Relaxed structures: MnFe3Ni4

One point defect at a time was put into MnFe3Ni4: Mn-on-Ni antisite (next to 8 Fe and 4 Ni); Ni vacancy (next to 4 Fe, 4 Mn and 4 Ni). The perfect cell has 32 atoms. Its lattice was held, and the atoms relaxed.

MnFe3Ni4 (P2/m), spin-polarized, relaxed in r2SCAN:
{"group": "P2/m", "cell": {"a": 4.287, "b": 2.601, "c": 8.456, "beta": 103.27}, "sites": [["Fe", "1c", 0, 0, 0.5], ["Fe", "2m", 0.2246, 0, 0.2556], ["Mn", "1d", 0.5, 0, 0], ["Ni", "1b", 0, 0.5, 0], ["Ni", "1h", 0.5, 0.5, 0.5], ["Ni", "2n", 0.2724, 0.5, 0.7482]]}

MnFe3Ni4 (P2/m), spin-polarized, relaxed in r2SCAN+rVV10:
{"group": "P2/m", "cell": {"a": 4.273, "b": 2.589, "c": 8.427, "beta": 103.24}, "sites": [["Fe", "1c", 0, 0, 0.5], ["Fe", "2m", 0.2253, 0, 0.2554], ["Mn", "1d", 0.5, 0, 0], ["Ni", "1b", 0, 0.5, 0], ["Ni", "1h", 0.5, 0.5, 0.5], ["Ni", "2n", 0.2718, 0.5, 0.7482]]}

A neutral Mn-on-Ni antisite (next to 8 Fe and 4 Ni) in MnFe3Ni4 (P2/m), 32-atom cell, spin-polarized, relaxed in r2SCAN:
{"group": "C2/m", "cell": {"a": 8.574, "b": 10.403, "c": 8.558, "beta": 105.91}, "sites": [["Fe", "8j", 0.0142, 0.3785, 0.2553], ["Fe", "8j", 0.0161, 0.1308, 0.2489], ["Fe", "8j", 0.2435, 0.3733, 0.4986], ["Mn", "2c", 0, 0, 0.5], ["Mn", "8j", 0.2485, 0.3751, 0.9952], ["Ni", "2a", 0, 0, 0], ["Ni", "2b", 0, 0.5, 0], ["Ni", "2d", 0, 0.5, 0.5], ["Ni", "4g", 0, 0.2516, 0], ["Ni", "4h", 0, 0.2504, 0.5], ["Ni", "4i", 0.2345, 0, 0.753], ["Ni", "4i", 0.2427, 0.5, 0.7441], ["Ni", "8j", 0.2368, 0.2469, 0.7475]]}

A neutral Mn-on-Ni antisite (next to 8 Fe and 4 Ni) in MnFe3Ni4 (P2/m), 32-atom cell, spin-polarized, relaxed in PBEsol (doubtful):
{"group": "C2/m", "cell": {"a": 8.628, "b": 9.852, "c": 8.626, "beta": 110.28}, "sites": [["Fe", "8j", 0.0005, 0.125, 0.25], ["Fe", "8j", 0.0006, 0.3749, 0.2503], ["Fe", "8j", 0.2497, 0.3749, 0.5002], ["Mn", "2c", 0, 0, 0.5], ["Mn", "8j", 0.2498, 0.1251, 0.9998], ["Ni", "2a", 0, 0, 0], ["Ni", "2b", 0, 0.5, 0], ["Ni", "2d", 0, 0.5, 0.5], ["Ni", "4g", 0, 0.2499, 0], ["Ni", "4h", 0, 0.25, 0.5], ["Ni", "4i", 0.2493, 0, 0.7495], ["Ni", "4i", 0.2499, 0.5, 0.7495], ["Ni", "8j", 0.2494, 0.2499, 0.7492]]}

A neutral Mn-on-Ni antisite (next to 8 Fe and 4 Ni) in MnFe3Ni4 (P2/m), 32-atom cell, spin-polarized, relaxed in r2SCAN+rVV10:
{"group": "C2/m", "cell": {"a": 8.546, "b": 10.355, "c": 8.531, "beta": 105.94}, "sites": [["Fe", "8j", 0.0135, 0.3783, 0.2551], ["Fe", "8j", 0.0153, 0.1305, 0.2488], ["Fe", "8j", 0.2436, 0.3733, 0.4986], ["Mn", "2c", 0, 0, 0.5], ["Mn", "8j", 0.2486, 0.3751, 0.9955], ["Ni", "2a", 0, 0, 0], ["Ni", "2b", 0, 0.5, 0], ["Ni", "2d", 0, 0.5, 0.5], ["Ni", "4g", 0, 0.2516, 0], ["Ni", "4h", 0, 0.2505, 0.5], ["Ni", "4i", 0.2357, 0, 0.7527], ["Ni", "4i", 0.2431, 0.5, 0.7442], ["Ni", "8j", 0.2374, 0.2471, 0.7475]]}

A neutral Ni vacancy (next to 4 Fe, 4 Mn and 4 Ni) in MnFe3Ni4 (P2/m), 32-atom cell, spin-polarized, relaxed in r2SCAN:
{"group": "C2/m", "cell": {"a": 8.574, "b": 10.403, "c": 8.558, "beta": 105.91}, "sites": [["Fe", "8j", 0.0186, 0.3751, 0.2558], ["Fe", "8j", 0.0215, 0.1227, 0.2502], ["Fe", "8j", 0.2492, 0.1247, 0.5003], ["Mn", "8j", 0.2402, 0.1234, 0.0037], ["Ni", "2b", 0, 0.5, 0], ["Ni", "2c", 0, 0, 0.5], ["Ni", "2d", 0, 0.5, 0.5], ["Ni", "4g", 0, 0.2568, 0], ["Ni", "4h", 0, 0.2495, 0.5], ["Ni", "4i", 0.2305, 0.5, 0.743], ["Ni", "4i", 0.2331, 0, 0.7518], ["Ni", "8j", 0.2341, 0.2483, 0.7491]]}

A neutral Ni vacancy (next to 4 Fe, 4 Mn and 4 Ni) in MnFe3Ni4 (P2/m), 32-atom cell, spin-polarized, relaxed in PBEsol:
{"group": "C2/m", "cell": {"a": 8.628, "b": 9.852, "c": 8.626, "beta": 110.28}, "sites": [["Fe", "8j", 0.0026, 0.3751, 0.2508], ["Fe", "8j", 0.0047, 0.1246, 0.2487], ["Fe", "8j", 0.2499, 0.3752, 0.4994], ["Mn", "8j", 0.2461, 0.1244, 0.0018], ["Ni", "2b", 0, 0.5, 0], ["Ni", "2c", 0, 0, 0.5], ["Ni", "2d", 0, 0.5, 0.5], ["Ni", "4g", 0, 0.2502, 0], ["Ni", "4h", 0, 0.2494, 0.5], ["Ni", "4i", 0.2456, 0, 0.7524], ["Ni", "4i", 0.2488, 0.5, 0.7497], ["Ni", "8j", 0.2481, 0.2497, 0.7501]]}

A neutral Ni vacancy (next to 4 Fe, 4 Mn and 4 Ni) in MnFe3Ni4 (P2/m), 32-atom cell, spin-polarized, relaxed in r2SCAN+rVV10:
{"group": "C2/m", "cell": {"a": 8.546, "b": 10.355, "c": 8.531, "beta": 105.94}, "sites": [["Fe", "8j", 0.0182, 0.3747, 0.2556], ["Fe", "8j", 0.0211, 0.1223, 0.2498], ["Fe", "8j", 0.249, 0.1247, 0.4999], ["Mn", "8j", 0.2399, 0.1234, 0.0036], ["Ni", "2b", 0, 0.5, 0], ["Ni", "2c", 0, 0, 0.5], ["Ni", "2d", 0, 0.5, 0.5], ["Ni", "4g", 0, 0.2567, 0], ["Ni", "4h", 0, 0.2493, 0.5], ["Ni", "4i", 0.2302, 0.5, 0.7433], ["Ni", "4i", 0.2339, 0, 0.7517], ["Ni", "8j", 0.2343, 0.2482, 0.7491]]}
